ZnPbHg2Se4 (Cm)

ZnPbHg2Se4 was derived from CdHgSe2 (Cm) by replacing 50% of the Cd by Zn in an ordered pattern, then replacing Cd by Pb.

Method
The geometry is from r2SCAN (VASP, 450 eV cutoff) under symmetry constraints. Single-point runs followed with the hybrid HSE06 (VASP). Values from PBEsol (VASP) follow a separate relaxation.

Computing times, on virtual CPUs of a shared Intel Xeon server
Method | k-points | One run
r2SCAN (VASP) | 6×6×4 | 3.2 min on 12 CPUs
PBEsol (VASP) | 6×6×4 | 4.3 min on 1 CPU
OFR2 (VASP) | 6×6×4 | 5 min on 2 CPUs
mBJ (VASP) | 6×6×4 | 4.2 min on 2 CPUs
CAM-B3LYP (VASP) | 4×4×2 | 5.9 min on 16 CPUs
HSE06 (VASP) | 4×4×2 | 6.4 min on 16 CPUs
One run is the wall time to compute the 8-atom cell from scratch, at fixed geometry with those k-points, plus any analysis of its bands, orbitals and charges, which differs between methods.

Spin-orbit coupling is left out of the properties listed below, though the crystal holds Hg and Pb. Optical values are for the mean permittivity over polarisations, from direct transitions, broadened by 0.1 eV or more, and lack excitons, local fields and phonons. They have a k-mesh of their own (10×10×6), which can leave them a few per cent off. For HSE06 they come from the transitions of r2SCAN, all moved by the difference between the direct gaps, which can jump by a few tenths of an eV where that gap changes its k-point or its bands. The onset of absorption is not the band gap. In tests on known crystals, it was typically 23% too low in PBEsol and 8% too low in r2SCAN, but 9% too high with the hybrid HSE06.

Structure
The crystal is monoclinic (Cm). Its primitive cell in extended XYZ format, in Å:
8
Lattice="7.4824 -2.1231 0.498 7.4824 2.1231 0.498 -0.8525 0 7.2207" pbc="T T T"
Se 2.387 0 0.362
Se 5.752 0 6.311
Se 9.736 0 4.592
Se 14.033 0 3.745
Zn 7.276 0 4.282
Pb 11.211 0 2.171
Hg 14.634 0 1.181
Hg 3.219 0 5.446

Stability
At 0 K, the machine-learned potential PET-OMat-S finds a vibration that is very soft or unstable.

Properties
Property | r2SCAN | HSE06 | PBEsol
Band gap (eV) | 0.99 | 1.42 | 0.65
Formation energy (eV/atom) | −0.413 | n/a | −0.308
Volume per atom (Å³) | 28.90 | n/a | 28.14
Onset of strong absorption (10 per μm), in eV | 1.64 | 1.79 | 1.36

In r2SCAN the gap is indirect; the valence edge is mainly Se p. In GPAW, PBEsol gives an onset of strong absorption (10 per μm) of 1.24 eV (while in VASP it gives 1.36 eV). CAM-B3LYP typically makes a semiconductor's gap 2.5 eV too wide. The hybrid CAM-B3LYP in the program VASP disagrees on the band gap, giving 3.91 eV.